Relaxed structures: In2Sb2S3Te3

The amount of Zn in In2Sb2S3Te3 was varied, by putting it in place of one In atom (next to 6 S) in cells of 40 and 20 atoms. In each cell the atoms and the lattice relaxed.

In2Sb2S3Te3 (R3m), relaxed in rVV10 (our DFT code):
{"group": "R3m", "cell": {"a": 4.135, "c": 57.42}, "sites": [["In", "3a", 0, 0, 0.2009], ["In", "3a", 0, 0, 0.6945], ["S", "3a", 0, 0, 0.5058], ["S", "3a", 0, 0, 0.8883], ["S", "3a", 0, 0, 0.9995], ["Sb", "3a", 0, 0, 0.301], ["Sb", "3a", 0, 0, 0.8075], ["Te", "3a", 0, 0, 0.1096], ["Te", "3a", 0, 0, 0.3897], ["Te", "3a", 0, 0, 0.6032]]}

In2Sb2S3Te3 (R3m), relaxed in HSE06+D3(BJ) (our DFT code):
{"group": "R3m", "cell": {"a": 3.995, "c": 55.317}, "sites": [["In", "3a", 0, 0, 0.3053], ["In", "3a", 0, 0, 0.7996], ["S", "3a", 0, 0, 0.0001], ["S", "3a", 0, 0, 0.1119], ["S", "3a", 0, 0, 0.4945], ["Sb", "3a", 0, 0, 0.1928], ["Sb", "3a", 0, 0, 0.6985], ["Te", "3a", 0, 0, 0.3966], ["Te", "3a", 0, 0, 0.6096], ["Te", "3a", 0, 0, 0.891]]}

In2Sb2S3Te3 (R3m), relaxed in LDA (CP2K):
{"group": "R3m", "cell": {"a": 4.024, "c": 55.524}, "sites": [["In", "3a", 0, 0, 0.3059], ["In", "3a", 0, 0, 0.7992], ["S", "3a", 0, 0, 0.0004], ["S", "3a", 0, 0, 0.1114], ["S", "3a", 0, 0, 0.4939], ["Sb", "3a", 0, 0, 0.1921], ["Sb", "3a", 0, 0, 0.6989], ["Te", "3a", 0, 0, 0.3973], ["Te", "3a", 0, 0, 0.6102], ["Te", "3a", 0, 0, 0.8906]]}

Zn substituting for In (next to 6 S) in In2Sb2S3Te3 (R3m), 12.5% Zn, relaxed in r2SCAN+D3(BJ) (our DFT code):
{"group": "R3m", "cell": {"a": 8.064, "c": 57.911}, "sites": [["In", "3a", 0, 0, 0.6927], ["In", "9b", 0.0004, 0.5002, 0.6926], ["In", "9b", 0.1693, 0.3387, 0.5336], ["S", "3a", 0, 0, 0.5069], ["S", "3a", 0, 0, 0.8887], ["S", "3a", 0, 0, 0.9988], ["S", "9b", 0.0049, 0.5024, 0.8865], ["S", "9b", 0.0294, 0.5147, 0.5051], ["S", "9b", 0.1673, 0.3347, 0.3321], ["Sb", "3a", 0, 0, 0.3005], ["Sb", "3a", 0, 0, 0.8118], ["Sb", "9b", 0.0012, 0.5006, 0.3005], ["Sb", "9b", 0.1685, 0.3371, 0.1415], ["Te", "3a", 0, 0, 0.1116], ["Te", "3a", 0, 0, 0.3876], ["Te", "3a", 0, 0, 0.6033], ["Te", "9b", 0.0029, 0.5014, 0.1116], ["Te", "9b", 0.1667, 0.3334, 0.9368], ["Te", "9b", 0.1667, 0.3335, 0.7212], ["Zn", "3a", 0, 0, 0.2138]]}

Zn substituting for In (next to 6 S) in In2Sb2S3Te3 (R3m), 12.5% Zn, relaxed in rVV10 (our DFT code):
{"group": "R3m", "cell": {"a": 8.234, "c": 57.814}, "sites": [["In", "3a", 0, 0, 0.6935], ["In", "9b", 0.1668, 0.3336, 0.0267], ["In", "9b", 0.1693, 0.3386, 0.5339], ["S", "3a", 0, 0, 0.507], ["S", "3a", 0, 0, 0.8897], ["S", "3a", 0, 0, 0.9991], ["S", "9b", 0.0059, 0.5029, 0.8875], ["S", "9b", 0.0275, 0.5138, 0.505], ["S", "9b", 0.1672, 0.3343, 0.3324], ["Sb", "3a", 0, 0, 0.2999], ["Sb", "3a", 0, 0, 0.811], ["Sb", "9b", 0.0012, 0.5006, 0.3], ["Sb", "9b", 0.1684, 0.3368, 0.1406], ["Te", "3a", 0, 0, 0.1102], ["Te", "3a", 0, 0, 0.3894], ["Te", "3a", 0, 0, 0.6022], ["Te", "9b", 0.0002, 0.5001, 0.6024], ["Te", "9b", 0.0019, 0.5009, 0.11], ["Te", "9b", 0.1668, 0.3337, 0.7227], ["Zn", "3a", 0, 0, 0.2141]]}

Zn substituting for In (next to 6 S) in In2Sb2S3Te3 (R3m), 12.5% Zn, relaxed in HSE06+D3(BJ) (our DFT code):
{"group": "R3m", "cell": {"a": 7.944, "c": 55.705}, "sites": [["In", "3a", 0, 0, 0.6943], ["In", "9b", 0.1668, 0.3337, 0.0275], ["In", "9b", 0.1691, 0.3383, 0.5335], ["S", "3a", 0, 0, 0.5054], ["S", "3a", 0, 0, 0.8895], ["S", "3a", 0, 0, 0.9996], ["S", "9b", 0.0019, 0.501, 0.8873], ["S", "9b", 0.0224, 0.5112, 0.5048], ["S", "9b", 0.1671, 0.3342, 0.333], ["Sb", "3a", 0, 0, 0.301], ["Sb", "3a", 0, 0, 0.8105], ["Sb", "9b", 0.0009, 0.5005, 0.3009], ["Sb", "9b", 0.1688, 0.3376, 0.1395], ["Te", "3a", 0, 0, 0.1087], ["Te", "3a", 0, 0, 0.3904], ["Te", "3a", 0, 0, 0.6027], ["Te", "9b", 0.1668, 0.3336, 0.9362], ["Te", "9b", 0.1669, 0.3339, 0.7236], ["Te", "9b", 0.1681, 0.3363, 0.442], ["Zn", "3a", 0, 0, 0.2125]]}

Zn substituting for In (next to 6 S) in In2Sb2S3Te3 (R3m), 12.5% Zn, relaxed in LDA (CP2K):
{"group": "R3m", "cell": {"a": 8.008, "c": 55.924}, "sites": [["In", "3a", 0, 0, 0.693], ["In", "9b", 0.1669, 0.3339, 0.0262], ["In", "9b", 0.1691, 0.3382, 0.534], ["S", "3a", 0, 0, 0.5074], ["S", "3a", 0, 0, 0.89], ["S", "3a", 0, 0, 0.9989], ["S", "9b", 0.0069, 0.5034, 0.8878], ["S", "9b", 0.0224, 0.5112, 0.5057], ["S", "9b", 0.1669, 0.3339, 0.3323], ["Sb", "3a", 0, 0, 0.2999], ["Sb", "3a", 0, 0, 0.8104], ["Sb", "9b", 0.0008, 0.5004, 0.2998], ["Sb", "9b", 0.1676, 0.3351, 0.1417], ["Te", "3a", 0, 0, 0.1105], ["Te", "3a", 0, 0, 0.3894], ["Te", "3a", 0, 0, 0.6015], ["Te", "9b", 0.0018, 0.5009, 0.1102], ["Te", "9b", 0.1667, 0.3334, 0.935], ["Te", "9b", 0.167, 0.3339, 0.7226], ["Zn", "3a", 0, 0, 0.2126]]}

Zn substituting for In (next to 6 S) in In2Sb2S3Te3 (R3m), 25% Zn, relaxed in r2SCAN+D3(BJ) (our DFT code):
20
Lattice="2.0026 -3.4686 0 -2.0026 -3.4686 0 -2.0026 1.1562 -38.5511" pbc="T T T"
S -2.018 0.816 -38.454
Sb -2.018 -1.496 -36.535
Te -2.018 -3.809 -34.774
S -0.015 -2.652 -32.061
Zn -2.018 -1.496 -31.505
S -2.018 -1.496 -29.088
Sb -2.018 -3.809 -27.583
Te -0.015 -2.652 -25.753
Te -2.018 -3.809 -22.485
In -0.015 -2.652 -20.825
S -2.018 -1.496 -19.229
Sb -2.018 -3.809 -17.407
Te -0.015 -2.652 -15.632
S -0.015 -4.965 -12.694
In -2.018 -3.809 -11.515
S -0.015 -2.652 -9.912
Sb -0.015 -4.965 -8.095
Te -2.018 -3.809 -6.319
Te -0.015 -2.652 -3.118
In -0.015 -4.965 -1.43

Zn substituting for In (next to 6 S) in In2Sb2S3Te3 (R3m), 25% Zn, relaxed in rVV10 (our DFT code):
20
Lattice="2.0469 -3.5454 0 -2.0469 -3.5454 0 -2.0469 1.1818 -38.517" pbc="T T T"
S -2.063 0.834 -38.439
Sb -2.063 -1.529 -36.453
Te -2.063 -3.893 -34.671
S -0.016 -2.711 -32.048
Zn -2.063 -1.529 -31.43
S -2.063 -1.529 -29.013
Sb -2.063 -3.893 -27.479
Te -0.016 -2.711 -25.61
Te -2.063 -3.893 -22.569
In -0.016 -2.711 -20.855
S -2.063 -1.529 -19.231
Sb -2.063 -3.893 -17.365
Te -0.016 -2.711 -15.563
S -0.016 -5.075 -12.786
In -2.063 -3.893 -11.574
S -0.016 -2.711 -9.946
Sb -0.016 -5.075 -8.086
Te -2.063 -3.893 -6.28
Te -0.016 -2.711 -3.205
In -0.016 -5.075 -1.454

Zn substituting for In (next to 6 S) in In2Sb2S3Te3 (R3m), 25% Zn, relaxed in HSE06+D3(BJ) (our DFT code):
20
Lattice="1.9762 -3.4229 0 -1.9762 -3.4229 0 -1.9762 1.141 -37.2265" pbc="T T T"
S -1.991 0.805 -37.186
Sb -1.991 -1.477 -35.301
Te -1.991 -3.759 -33.557
S -0.015 -2.618 -31.005
Zn -1.991 -1.477 -30.41
S -1.991 -1.477 -28.006
Sb -1.991 -3.758 -26.526
Te -0.015 -2.618 -24.712
Te -1.991 -3.759 -21.812
In -0.015 -2.618 -20.138
S -1.991 -1.477 -18.578
Sb -1.991 -3.758 -16.787
Te -0.015 -2.618 -15.029
S -0.015 -4.899 -12.337
In -1.991 -3.758 -11.147
S -0.015 -2.618 -9.58
Sb -0.015 -4.899 -7.789
Te -1.991 -3.759 -6.026
Te -0.015 -2.618 -3.146
In -0.015 -4.899 -1.449

Zn substituting for In (next to 6 S) in In2Sb2S3Te3 (R3m), 25% Zn, relaxed in LDA (CP2K):
20
Lattice="1.9909 -3.4483 0 -1.9909 -3.4483 0 -1.9909 1.1494 -37.3541" pbc="T T T"
S -2.006 0.811 -37.286
Sb -2.006 -1.487 -35.383
Te -2.006 -3.786 -33.622
S -0.015 -2.637 -31.114
Zn -2.006 -1.487 -30.519
S -2.006 -1.487 -28.178
Sb -2.006 -3.786 -26.667
Te -0.015 -2.637 -24.837
Te -2.006 -3.786 -21.862
In -0.015 -2.637 -20.182
S -2.006 -1.487 -18.633
Sb -2.006 -3.786 -16.825
Te -0.015 -2.637 -15.048
S -0.015 -4.936 -12.403
In -2.006 -3.786 -11.206
S -0.015 -2.637 -9.651
Sb -0.015 -4.936 -7.85
Te -2.006 -3.786 -6.069
Te -0.015 -2.637 -3.114
In -0.015 -4.936 -1.409
